Relaxed structures: ScRh2Si

One point defect at a time was put into ScRh2Si: Rh-on-Si antisite; Sc vacancy; Sc-on-Rh antisite. The perfect cell has 32 atoms. Its lattice was held, and the atoms relaxed.

ScRh2Si (I4/mmm), relaxed in PBEsol:
{"group": "I4/mmm", "cell": {"a": 4.12, "c": 6.647}, "sites": [["Rh", "4d", 0, 0.5, 0.25], ["Sc", "2a", 0, 0, 0], ["Si", "2b", 0, 0, 0.5]]}

A neutral Rh-on-Si antisite in ScRh2Si (I4/mmm), 32-atom cell, relaxed in r2SCAN:
{"group": "I4/mmm", "cell": {"a": 8.296, "c": 13.316}, "sites": [["Rh", "2b", 0, 0, 0.5], ["Rh", "16n", 0, 0.2467, 0.3552], ["Rh", "16n", 0, 0.255, 0.1144], ["Sc", "4d", 0, 0.5, 0.25], ["Sc", "4e", 0, 0, 0.2309], ["Sc", "8h", 0.2274, 0.2274, 0.5], ["Si", "2a", 0, 0, 0], ["Si", "4c", 0, 0.5, 0], ["Si", "8f", 0.25, 0.25, 0.25]]}

A neutral Rh-on-Si antisite in ScRh2Si (I4/mmm), 32-atom cell, relaxed in PBEsol:
{"group": "I4/mmm", "cell": {"a": 8.24, "c": 13.293}, "sites": [["Rh", "2b", 0, 0, 0.5], ["Rh", "16n", 0, 0.2467, 0.3564], ["Rh", "16n", 0, 0.2549, 0.115], ["Sc", "4d", 0, 0.5, 0.25], ["Sc", "4e", 0, 0, 0.2317], ["Sc", "8h", 0.2282, 0.2282, 0.5], ["Si", "2a", 0, 0, 0], ["Si", "4c", 0, 0.5, 0], ["Si", "8f", 0.25, 0.25, 0.25]]}

A neutral Sc vacancy in ScRh2Si (I4/mmm), 32-atom cell, relaxed in r2SCAN:
{"group": "I4/mmm", "cell": {"a": 8.296, "c": 13.316}, "sites": [["Rh", "16n", 0, 0.2439, 0.1193], ["Rh", "16n", 0, 0.2497, 0.3743], ["Sc", "2b", 0, 0, 0.5], ["Sc", "4c", 0, 0.5, 0], ["Sc", "8f", 0.25, 0.25, 0.25], ["Si", "4d", 0, 0.5, 0.25], ["Si", "4e", 0, 0, 0.2448], ["Si", "8h", 0.2422, 0.2422, 0]]}

A neutral Sc vacancy in ScRh2Si (I4/mmm), 32-atom cell, relaxed in PBEsol:
{"group": "I4/mmm", "cell": {"a": 8.24, "c": 13.293}, "sites": [["Rh", "16n", 0, 0.2436, 0.1192], ["Rh", "16n", 0, 0.2497, 0.3745], ["Sc", "2b", 0, 0, 0.5], ["Sc", "4c", 0, 0.5, 0], ["Sc", "8f", 0.25, 0.25, 0.25], ["Si", "4d", 0, 0.5, 0.25], ["Si", "4e", 0, 0, 0.2452], ["Si", "8h", 0.2425, 0.2425, 0]]}

A neutral Sc-on-Rh antisite in ScRh2Si (I4/mmm), 32-atom cell, relaxed in r2SCAN:
{"group": "I-4m2", "cell": {"a": 8.296, "c": 13.316}, "sites": [["Rh", "2a", 0, 0, 0], ["Rh", "2b", 0, 0, 0.5], ["Rh", "2d", 0, 0.5, 0.75], ["Rh", "4e", 0, 0, 0.2396], ["Rh", "4f", 0, 0.5, 0.0137], ["Rh", "8g", 0.2476, 0.2476, 0.5], ["Rh", "8h", 0.2496, 0.2504, 0.75], ["Sc", "2c", 0, 0.5, 0.25], ["Sc", "8i", 0, 0.2369, 0.3761], ["Sc", "8i", 0, 0.257, 0.8774], ["Si", "8i", 0, 0.2439, 0.119], ["Si", "8i", 0, 0.255, 0.6289]]}

A neutral Sc-on-Rh antisite in ScRh2Si (I4/mmm), 32-atom cell, relaxed in PBEsol:
{"group": "I-4m2", "cell": {"a": 8.24, "c": 13.293}, "sites": [["Rh", "2a", 0, 0, 0], ["Rh", "2b", 0, 0, 0.5], ["Rh", "2d", 0, 0.5, 0.75], ["Rh", "4e", 0, 0, 0.2411], ["Rh", "4f", 0, 0.5, 0.0119], ["Rh", "8g", 0.2477, 0.2477, 0.5], ["Rh", "8h", 0.2497, 0.2503, 0.75], ["Sc", "2c", 0, 0.5, 0.25], ["Sc", "8i", 0, 0.2382, 0.3763], ["Sc", "8i", 0, 0.2564, 0.877], ["Si", "8i", 0, 0.2441, 0.1193], ["Si", "8i", 0, 0.2547, 0.6284]]}
